Relaxed structures: Sr2AgZn

In Sr2AgZn, every Zn atom was replaced by Mg, Al or Ga. Each began in the structure of Sr2AgZn, and the atoms and the lattice relaxed within its symmetry.

Sr2AgZn (Amm2), relaxed in PBEsol (our DFT code):
{"group": "Amm2", "cell": {"a": 4.61, "b": 4.476, "c": 11.7}, "sites": [["Ag", "2a", 0, 0, 0.7031], ["Sr", "2a", 0, 0, 0.0008], ["Sr", "2b", 0.5, 0, 0.2851], ["Zn", "2b", 0.5, 0, 0.5813]]}

Sr2AgZn (Amm2), relaxed in LDA (VASP):
{"group": "Amm2", "cell": {"a": 4.549, "b": 4.406, "c": 11.437}, "sites": [["Ag", "2a", 0, 0, 0.7033], ["Sr", "2a", 0, 0, 0.0003], ["Sr", "2b", 0.5, 0, 0.2854], ["Zn", "2b", 0.5, 0, 0.5813]]}

Sr2AgZn (Amm2), relaxed in BEEF-vdW (VASP):
{"group": "Amm2", "cell": {"a": 4.782, "b": 4.543, "c": 12.176}, "sites": [["Ag", "2a", 0, 0, 0.7097], ["Sr", "2a", 0, 0, 0.0017], ["Sr", "2b", 0.5, 0, 0.284], ["Zn", "2b", 0.5, 0, 0.5749]]}

Sr2AgZn (Amm2), relaxed in r2SCAN+D3(BJ) (our DFT code):
{"group": "Amm2", "cell": {"a": 4.564, "b": 4.566, "c": 11.835}, "sites": [["Ag", "2a", 0, 0, 0.2961], ["Sr", "2a", 0, 0, 0.9997], ["Sr", "2b", 0.5, 0, 0.7143], ["Zn", "2b", 0.5, 0, 0.4196]]}

Sr2AgZn (Amm2), relaxed in HSE06 (our DFT code):
{"group": "Amm2", "cell": {"a": 4.805, "b": 4.504, "c": 12.124}, "sites": [["Ag", "2a", 0, 0, 0.7024], ["Sr", "2a", 0, 0, 0.0013], ["Sr", "2b", 0.5, 0, 0.285], ["Zn", "2b", 0.5, 0, 0.5815]]}

Sr2AgMg (Amm2), relaxed in LDA (VASP):
{"group": "Amm2", "cell": {"a": 4.551, "b": 4.676, "c": 12.094}, "sites": [["Ag", "2a", 0, 0, 0.2914], ["Mg", "2b", 0.5, 0, 0.4182], ["Sr", "2a", 0, 0, 0.0055], ["Sr", "2b", 0.5, 0, 0.7147]]}

Sr2AgMg (Amm2), relaxed in BEEF-vdW (VASP):
{"group": "Amm2", "cell": {"a": 4.763, "b": 4.83, "c": 12.676}, "sites": [["Ag", "2a", 0, 0, 0.2905], ["Mg", "2b", 0.5, 0, 0.4208], ["Sr", "2a", 0, 0, 0.0045], ["Sr", "2b", 0.5, 0, 0.7139]]}

Sr2AgMg (Amm2), relaxed in r2SCAN+D3(BJ) (our DFT code):
{"group": "Amm2", "cell": {"a": 4.673, "b": 4.783, "c": 12.406}, "sites": [["Ag", "2a", 0, 0, 0.2927], ["Mg", "2b", 0.5, 0, 0.4173], ["Sr", "2a", 0, 0, 0.0057], ["Sr", "2b", 0.5, 0, 0.7139]]}

Sr2AgAl (Amm2), relaxed in PBEsol (our DFT code):
{"group": "Amm2", "cell": {"a": 4.617, "b": 4.763, "c": 11.472}, "sites": [["Ag", "2a", 0, 0, 0.3033], ["Al", "2b", 0.5, 0, 0.4119], ["Sr", "2a", 0, 0, 0.0022], ["Sr", "2b", 0.5, 0, 0.7123]]}

Sr2AgAl (Amm2), relaxed in LDA (VASP):
{"group": "Amm2", "cell": {"a": 4.548, "b": 4.728, "c": 11.241}, "sites": [["Ag", "2a", 0, 0, 0.3025], ["Al", "2b", 0.5, 0, 0.4118], ["Sr", "2a", 0, 0, 0.0033], ["Sr", "2b", 0.5, 0, 0.7121]]}

Sr2AgAl (Amm2), relaxed in BEEF-vdW (VASP):
{"group": "Amm2", "cell": {"a": 4.745, "b": 4.778, "c": 11.852}, "sites": [["Ag", "2a", 0, 0, 0.3001], ["Al", "2b", 0.5, 0, 0.4163], ["Sr", "2a", 0, 0, 0.0003], ["Sr", "2b", 0.5, 0, 0.713]]}

Sr2AgAl (Amm2), relaxed in r2SCAN+D3(BJ) (our DFT code):
{"group": "Amm2", "cell": {"a": 4.658, "b": 4.895, "c": 11.305}, "sites": [["Ag", "2a", 0, 0, 0.3051], ["Al", "2b", 0.5, 0, 0.4095], ["Sr", "2a", 0, 0, 0.0031], ["Sr", "2b", 0.5, 0, 0.7121]]}

Sr2AgAl (Amm2), relaxed in HSE06 (our DFT code):
{"group": "Amm2", "cell": {"a": 4.709, "b": 4.885, "c": 11.677}, "sites": [["Ag", "2a", 0, 0, 0.3049], ["Al", "2b", 0.5, 0, 0.4112], ["Sr", "2a", 0, 0, 0.0012], ["Sr", "2b", 0.5, 0, 0.7124]]}

Sr2AgGa (Amm2), relaxed in LDA (VASP):
{"group": "Amm2", "cell": {"a": 4.621, "b": 4.427, "c": 11.265}, "sites": [["Ag", "2a", 0, 0, 0.7001], ["Ga", "2b", 0.5, 0, 0.5832], ["Sr", "2a", 0, 0, 0.9992], ["Sr", "2b", 0.5, 0, 0.2878]]}

Sr2AgGa (Amm2), relaxed in BEEF-vdW (VASP) (doubtful: it relaxed to a cell whose proportions differ from the given one's by over 8%):
{"group": "Amm2", "cell": {"a": 4.863, "b": 4.487, "c": 12.013}, "sites": [["Ag", "2a", 0, 0, 0.7066], ["Ga", "2b", 0.5, 0, 0.5759], ["Sr", "2a", 0, 0, 0.002], ["Sr", "2b", 0.5, 0, 0.2857]]}

Sr2AgGa (Amm2), relaxed in r2SCAN+D3(BJ) (our DFT code):
{"group": "Amm2", "cell": {"a": 4.741, "b": 4.516, "c": 11.477}, "sites": [["Ag", "2a", 0, 0, 0.6999], ["Ga", "2b", 0.5, 0, 0.5828], ["Sr", "2a", 0, 0, 0.0002], ["Sr", "2b", 0.5, 0, 0.2874]]}

Sr2AgGa (Amm2), relaxed in mBEEF (VASP):
{"group": "Amm2", "cell": {"a": 4.698, "b": 4.758, "c": 11.561}, "sites": [["Ag", "2a", 0, 0, 0.3032], ["Ga", "2b", 0.5, 0, 0.414], ["Sr", "2a", 0, 0, 0.9996], ["Sr", "2b", 0.5, 0, 0.7129]]}

Sr2AgGa (Amm2), relaxed in HSE06 (our DFT code):
{"group": "Amm2", "cell": {"a": 4.695, "b": 4.772, "c": 11.664}, "sites": [["Ag", "2a", 0, 0, 0.3014], ["Ga", "2b", 0.5, 0, 0.4151], ["Sr", "2a", 0, 0, 0.9997], ["Sr", "2b", 0.5, 0, 0.7135]]}

Sr2AgMg (Amm2), held on the lattice of Sr2AgZn, relaxed in r2SCAN (our DFT code):
{"group": "Amm2", "cell": {"a": 4.58, "b": 4.611, "c": 11.991}, "sites": [["Ag", "2a", 0, 0, 0.291], ["Mg", "2b", 0.5, 0, 0.419], ["Sr", "2a", 0, 0, 0.007], ["Sr", "2b", 0.5, 0, 0.7126]]}

Sr2AgMg (Amm2), held on the lattice of Sr2AgZn, relaxed in PBEsol (our DFT code):
{"group": "Amm2", "cell": {"a": 4.611, "b": 4.476, "c": 11.697}, "sites": [["Ag", "2a", 0, 0, 0.7088], ["Mg", "2b", 0.5, 0, 0.5797], ["Sr", "2a", 0, 0, 0.9941], ["Sr", "2b", 0.5, 0, 0.2877]]}

Sr2AgMg (Amm2), held on the lattice of Sr2AgZn, relaxed in LDA (VASP):
{"group": "Amm2", "cell": {"a": 4.549, "b": 4.406, "c": 11.437}, "sites": [["Ag", "2a", 0, 0, 0.7088], ["Mg", "2b", 0.5, 0, 0.5797], ["Sr", "2a", 0, 0, 0.994], ["Sr", "2b", 0.5, 0, 0.2878]]}

Sr2AgMg (Amm2), held on the lattice of Sr2AgZn, relaxed in BEEF-vdW (VASP):
{"group": "Amm2", "cell": {"a": 4.786, "b": 4.539, "c": 12.174}, "sites": [["Ag", "2a", 0, 0, 0.7095], ["Mg", "2b", 0.5, 0, 0.5775], ["Sr", "2a", 0, 0, 0.995], ["Sr", "2b", 0.5, 0, 0.2883]]}

Sr2AgMg (Amm2), held on the lattice of Sr2AgZn, relaxed in r2SCAN+D3(BJ) (our DFT code):
{"group": "Amm2", "cell": {"a": 4.56, "b": 4.568, "c": 11.838}, "sites": [["Ag", "2a", 0, 0, 0.2907], ["Mg", "2b", 0.5, 0, 0.4195], ["Sr", "2a", 0, 0, 0.0073], ["Sr", "2b", 0.5, 0, 0.7122]]}

Sr2AgMg (Amm2), held on the lattice of Sr2AgZn, relaxed in HSE06 (our DFT code):
{"group": "Amm2", "cell": {"a": 4.804, "b": 4.504, "c": 12.126}, "sites": [["Ag", "2a", 0, 0, 0.7065], ["Mg", "2b", 0.5, 0, 0.5805], ["Sr", "2a", 0, 0, 0.9948], ["Sr", "2b", 0.5, 0, 0.2886]]}
